Relaxed structures: HfVO4

The crystal structure of HfVO4 was changed from I-4m2 to Pmn21 or F222. The composition was held, and the atoms and the lattice relaxed within each structure's symmetry.

HfVO4 (I-4m2), started as I-4m2, spin-polarized, unstable to distortion according to a learned potential, relaxed in PBEsol (VASP):
{"group": "I-4m2", "cell": {"a": 3.84, "c": 9.925}, "sites": [["Hf", "2a", 0, 0, 0], ["O", "4e", 0, 0, 0.2173], ["O", "4f", 0, 0.5, 0.0555], ["V", "2c", 0, 0.5, 0.25]]}
